Relaxed structures: CrIn2Se4

In CrIn2Se4, a fraction x of the Se atoms was replaced by S. Every composition used one cell of 14 atoms with 8 of these sites, and the atoms and the lattice relaxed.

Cr2In4Se7S (Cm), spin-polarized, relaxed in r2SCAN:
{"group": "Cm", "cell": {"a": 13.635, "b": 7.866, "c": 8.009, "beta": 125.87}, "sites": [["Cr", "4b", 0.2501, 0.244, 0.5044], ["In", "2a", 0.0016, 0, 0.0041], ["In", "2a", 0.0023, 0, 0.5013], ["In", "2a", 0.1365, 0.5, 0.8923], ["In", "2a", 0.359, 0, 0.0926], ["S", "2a", 0.2413, 0, 0.6976], ["Se", "2a", 0.2476, 0, 0.2778], ["Se", "2a", 0.2547, 0.5, 0.7242], ["Se", "2a", 0.2552, 0.5, 0.297], ["Se", "4b", 0.0141, 0.2395, 0.2642], ["Se", "4b", 0.4866, 0.262, 0.7379]]}

CrIn2Se2S2 (Imma), spin-polarized, relaxed in r2SCAN:
{"group": "Imma", "cell": {"a": 7.819, "b": 7.973, "c": 10.602}, "sites": [["Cr", "4d", 0.25, 0.25, 0.75], ["In", "4a", 0, 0, 0], ["In", "4e", 0, 0.25, 0.3881], ["S", "8i", 0.2278, 0.25, 0.9805], ["Se", "8h", 0, 0.0301, 0.7452]]}

Cr2In4SeS7 (Cm), spin-polarized, relaxed in r2SCAN:
{"group": "Cm", "cell": {"a": 13.106, "b": 7.595, "c": 7.782, "beta": 126.36}, "sites": [["Cr", "4b", 0.2496, 0.2557, 0.0037], ["In", "2a", 0.1316, 0.5, 0.3873], ["In", "2a", 0.3725, 0, 0.6055], ["In", "2a", 0.4978, 0.5, 0.4978], ["In", "2a", 0.4986, 0.5, 0.0008], ["S", "2a", 0.2454, 0, 0.205], ["S", "2a", 0.252, 0.5, 0.224], ["S", "2a", 0.2523, 0.5, 0.792], ["S", "4b", 0.0158, 0.2345, 0.7656], ["S", "4b", 0.4834, 0.265, 0.2351], ["Se", "2a", 0.2522, 0, 0.7785]]}

CrIn2S4 (Imma), spin-polarized, relaxed in PBEsol:
{"group": "Imma", "cell": {"a": 7.326, "b": 7.713, "c": 10.448}, "sites": [["Cr", "4d", 0.25, 0.25, 0.75], ["In", "4a", 0, 0, 0], ["In", "4e", 0, 0.25, 0.3609], ["S", "8h", 0, 0.0457, 0.753], ["S", "8i", 0.2392, 0.25, 0.9795]]}

CrIn2S4 (Imma), spin-polarized, relaxed in r2SCAN:
{"group": "Imma", "cell": {"a": 7.497, "b": 7.71, "c": 10.573}, "sites": [["Cr", "4d", 0.25, 0.25, 0.75], ["In", "4a", 0, 0, 0], ["In", "4e", 0, 0.25, 0.3639], ["S", "8h", 0, 0.0348, 0.7544], ["S", "8i", 0.2378, 0.25, 0.9853]]}
